Relaxed structures: SbOF

One point defect at a time was put into SbOF: O vacancy; Sb vacancy; H interstitial. The perfect cell has 24 atoms. Its lattice was held, and the atoms relaxed.

SbOF (Pnma), relaxed in PBE+D3(BJ) (VASP):
{"group": "Pnma", "cell": {"a": 8.725, "b": 4.121, "c": 5.485}, "sites": [["F", "4c", 0.2237, 0.75, 0.5596], ["O", "4c", 0.0538, 0.75, 0.0944], ["Sb", "4c", 0.0693, 0.25, 0.2199]]}

A neutral O vacancy in SbOF (Pnma), 24-atom cell, relaxed in PBE+D3(BJ) (VASP):
23
Lattice="0 4.1214 5.4847 0 -4.1214 5.4847 8.7252 0 0" pbc="T T T"
Sb 4.869 1.016 1.681
O 4.797 -0.98 2.403
F 6.784 1.015 2.356
F 1.985 -0.964 3.166
Sb 3.885 2.753 3.861
Sb 3.739 -1.293 4.097
Sb 8.09 -0.997 4.255
Sb 8.139 3.122 4.25
O 8.262 1.065 4.936
O 8.205 -3.068 4.953
F 6.264 -0.954 5.076
F 6.319 3.057 5.089
F 2.338 -2.973 5.747
F 2.392 1 5.763
O 0.366 -1.001 6.025
O 0.484 3.121 5.974
Sb 0.546 -3.051 6.678
Sb 0.597 1.062 6.663
Sb 4.964 1.066 7.065
O 4.987 -0.914 7.679
F 6.806 1.173 7.87
F 2.069 -1.247 8.456
O 3.848 0.998 8.783

A neutral Sb vacancy in SbOF (Pnma), 24-atom cell, spin-polarized, relaxed in PBE+D3(BJ) (VASP):
23
Lattice="0 4.1214 5.4847 0 -4.1214 5.4847 8.7252 0 0" pbc="T T T"
O 4.867 -0.791 1.501
F 7.588 1.019 2.39
F 2.124 -0.625 2.977
Sb 4.089 -0.683 3.185
Sb 3.731 2.918 4.21
Sb 8.142 -1.016 4.307
O 4.125 0.882 4.261
Sb 8.09 3.012 4.292
F 6.149 -0.929 4.633
F 6.188 2.886 4.814
O 8.104 -3.089 4.961
O 8.248 0.996 5.091
F 2.193 -3.151 5.571
O 0.243 -1.068 6.202
F 2.301 1.085 6.231
O 0.189 3.095 6.199
Sb 0.487 -3.116 6.614
Sb 0.424 1.026 6.904
Sb 4.878 0.801 7.091
O 4.462 -0.982 7.896
F 6.78 0.868 7.864
F 1.877 -1.494 8.863
O 4.108 1.505 8.914

A neutral H interstitial in SbOF (Pnma), 24-atom cell, relaxed in PBE+D3(BJ) (VASP):
25
Lattice="0 4.1214 5.4847 0 -4.1214 5.4847 8.7252 0 0" pbc="T T T"
Sb 5.034 1.03 1.528
O 4.811 -1.044 2.219
F 6.848 1.03 2.403
F 2.035 -1.164 3.013
O 4.008 1.03 3.272
Sb 3.799 -1.001 3.976
Sb 8.205 -1.056 4.325
Sb 8.205 3.117 4.325
F 1.726 1.03 4.653
O 8.41 -3.091 4.941
F 6.37 -1.206 5.126
F 6.37 3.267 5.126
O 7.952 1.03 5.231
F 2.544 -3.091 5.906
O 0.599 -1.038 6.015
H 7.321 1.03 6.003
O 0.599 3.099 6.015
Sb 1.177 1.03 6.612
Sb 0.715 -3.091 6.726
Sb 4.747 1.03 7.026
F 6.777 1.03 7.566
O 4.811 -1.016 7.703
F 2.035 -0.897 8.498
O 4.062 1.03 8.933
Sb 3.799 -1.06 9.461
